Relaxed structures: SnCu

A uniaxial stress strained SnCu along [0001]. Positive strain is tensile. The atoms and the rest of the lattice relaxed, so that the only stress is the imposed one.

SnCu (P63/mmc), relaxed in LDA (SIESTA):
{"group": "P6_3/mmc", "cell": {"a": 4.099, "c": 4.923}, "sites": [["Cu", "2a", 0, 0, 0], ["Sn", "2c", "1/3", "2/3", 0.25]]}

SnCu (P63/mmc), -0.5% uniaxial strain along [0001], relaxed in r2SCAN (our DFT code):
{"group": "P6_3/mmc", "cell": {"a": 4.148, "c": 4.979}, "sites": [["Cu", "2a", 0, 0, 0], ["Sn", "2c", "1/3", "2/3", 0.25]]}

SnCu (P63/mmc), -0.5% uniaxial strain along [0001], relaxed in PBEsol (our DFT code):
{"group": "P6_3/mmc", "cell": {"a": 4.127, "c": 4.947}, "sites": [["Cu", "2a", 0, 0, 0], ["Sn", "2c", "1/3", "2/3", 0.25]]}

SnCu (P63/mmc), -0.5% uniaxial strain along [0001], relaxed in LDA (SIESTA):
{"group": "P6_3/mmc", "cell": {"a": 4.104, "c": 4.899}, "sites": [["Cu", "2a", 0, 0, 0], ["Sn", "2c", "1/3", "2/3", 0.25]]}

SnCu (P63/mmc), +0.5% uniaxial strain along [0001], relaxed in r2SCAN (our DFT code):
{"group": "P6_3/mmc", "cell": {"a": 4.139, "c": 5.029}, "sites": [["Cu", "2a", 0, 0, 0], ["Sn", "2c", "1/3", "2/3", 0.25]]}

SnCu (P63/mmc), +0.5% uniaxial strain along [0001], relaxed in PBEsol (our DFT code):
{"group": "P6_3/mmc", "cell": {"a": 4.117, "c": 4.997}, "sites": [["Cu", "2a", 0, 0, 0], ["Sn", "2c", "1/3", "2/3", 0.25]]}

SnCu (P63/mmc), +0.5% uniaxial strain along [0001], relaxed in LDA (SIESTA):
{"group": "P6_3/mmc", "cell": {"a": 4.094, "c": 4.948}, "sites": [["Cu", "2a", 0, 0, 0], ["Sn", "2c", "1/3", "2/3", 0.25]]}

SnCu (P63/mmc), +1% uniaxial strain along [0001], relaxed in r2SCAN (our DFT code):
{"group": "P6_3/mmc", "cell": {"a": 4.134, "c": 5.054}, "sites": [["Cu", "2a", 0, 0, 0], ["Sn", "2c", "1/3", "2/3", 0.25]]}

SnCu (P63/mmc), +1% uniaxial strain along [0001], relaxed in LDA (SIESTA):
{"group": "P6_3/mmc", "cell": {"a": 4.089, "c": 4.973}, "sites": [["Cu", "2a", 0, 0, 0], ["Sn", "2c", "1/3", "2/3", 0.25]]}

SnCu (P63/mmc), +1% uniaxial strain along [0001], other dimensions held, relaxed in r2SCAN (our DFT code):
{"group": "P6_3/mmc", "cell": {"a": 4.143, "c": 5.054}, "sites": [["Cu", "2a", 0, 0, 0], ["Sn", "2c", "1/3", "2/3", 0.25]]}

SnCu (P63/mmc), +1% uniaxial strain along [0001], other dimensions held, relaxed in PBEsol (our DFT code):
{"group": "P6_3/mmc", "cell": {"a": 4.122, "c": 5.022}, "sites": [["Cu", "2a", 0, 0, 0], ["Sn", "2c", "1/3", "2/3", 0.25]]}

SnCu (P63/mmc), +1% uniaxial strain along [0001], other dimensions held, relaxed in LDA (SIESTA):
{"group": "P6_3/mmc", "cell": {"a": 4.099, "c": 4.973}, "sites": [["Cu", "2a", 0, 0, 0], ["Sn", "2c", "1/3", "2/3", 0.25]]}
